HfZr2MoN4 (Cm)

The starting structure is that of MoN (P6_3/mmc), with 1/2 of the Mo replaced by Zr and 1/4 of the Mo replaced by Hf in one ordered arrangement.

Structure relaxed by r2SCAN in the program VASP. Relaxed separately: PBEsol (VASP) and the machine-learned potential MACE-MPA-0.

Computing times, on virtual CPUs of a shared Intel Xeon server
Method | k-points | One run
r2SCAN (VASP) | 13×8×13 | 3.4 min on 8 CPUs
PBEsol (VASP) | 13×8×13 | 3.3 min on 4 CPUs
SCAN (VASP) | 13×8×13 | 8.2 min on 4 CPUs
MACE-MPA-0 | n/a | under 1 s on 1 CPU
One run is the wall time to compute the 8-atom cell from scratch, at fixed geometry with those k-points, plus any analysis of its bands, orbitals and charges, which differs between methods.

The density of states is a broadened average over interpolated bands, and can be 20% or more from the value at the Fermi level itself.

The crystal is monoclinic (Cm). Its primitive cell in POSCAR format:
HfZr2MoN4
1.0
0 3.0898 0
-2.1434 0 4.8766
6.3221 -1.5449 -0.1727
N Zr Mo Hf
4 2 1 1
Direct
0.8786 0.5383 0.7571
0.1218 0.4596 0.2436
0.3762 0.0484 0.7523
0.624 0.9562 0.2481
0.0037 0.0047 0.0074
0.7498 0.75 0.4997
0.2498 0.2472 0.4996
0.4962 0.4955 0.9923

At 0 K, MACE-MPA-0 finds it unstable, with imaginary vibration in a supercell of 32 atoms (down to 45i cm⁻¹).

Property | r2SCAN | PBEsol | MACE-MPA-0
Formation energy (eV/atom) | −1.319 | −1.319 | −1.145
Volume per atom (Å³) | 11.76 | 11.47 | 11.87
Bulk modulus (GPa) | n/a | n/a | 264
Density of states within 0.4 eV of E_F (states/eV per atom) | 0.46 | 0.45 | n/a

It has no band gap in r2SCAN, and the states at the Fermi level are mainly Mo d and Zr d.